Crystal record: Ge6SSe3Te2 (Pm)

Ge6SSe3Te2 was built from Pb6SSe3Te2 (Pm; itself made from PbSe by substitution) by replacing Pb by Ge.

VASP relaxed the cell in PBEsol, with PBE PAW potentials (S, Ge_d, Se, Te), a 500 eV cutoff, Gaussian smearing of 0.02 eV. That geometry also served for the hybrid HSE06@PBE (GPAW). A copy was also relaxed with the machine-learned potential PET-OMAD-S.

Computing times, on virtual CPUs of a shared server
Method | k-points | One run
PBEsol (VASP) | 4×7×3 | not given
mBJ (VASP) | 4×7×3 | not given
HSE06@PBE (GPAW) | 2×4×2 | 2.4 min on 2 CPUs
PET-OMAD-S | n/a | under 1 s on 1 CPU
One run is the wall time to compute the 12-atom cell from scratch, at fixed geometry with those k-points, plus any analysis of its bands, orbitals and charges, which differs between methods.

Spin-orbit coupling is left out of the properties listed below, though the crystal holds Te. The formation energy's elemental references include the S8 molecule.

data_Ge6SSe3Te2
_symmetry_space_group_name_H-M 'Pm'
_symmetry_Int_Tables_number 6
_cell_length_a 6.901
_cell_length_b 3.978
_cell_length_c 9.984
_cell_angle_alpha 90
_cell_angle_beta 90.19
_cell_angle_gamma 90
loop_
_atom_site_label
_atom_site_fract_x
_atom_site_fract_y
_atom_site_fract_z
S1 0.5007 0.5 0.5249
Se1 0.996 0 0.5178
Se2 0.6638 0 0.8377
Se3 0.1661 0.5 0.8353
Te1 0.3317 0 0.1763
Te2 0.8318 0.5 0.1798
Ge1 0.007 0 0.9731
Ge2 0.669 0 0.3406
Ge3 0.3481 0 0.65
Ge4 0.4969 0.5 0.9744
Ge5 0.1669 0.5 0.3385
Ge6 0.8219 0.5 0.6516

Method | Band gap (eV) | Formation energy (eV/atom) | Volume per atom (Å³) | Bulk modulus (GPa)
PBEsol | 0.17 | −0.185 | 22.84 | n/a
HSE06@PBE | 0.50 | n/a | n/a | n/a
PET-OMAD-S | n/a | −0.189 | 22.94 | 42

The PBEsol gap is so narrow that the bands may be crossed or inverted.

At 0 K, PET-OMAD-S finds no imaginary vibration in a supercell of 48 atoms.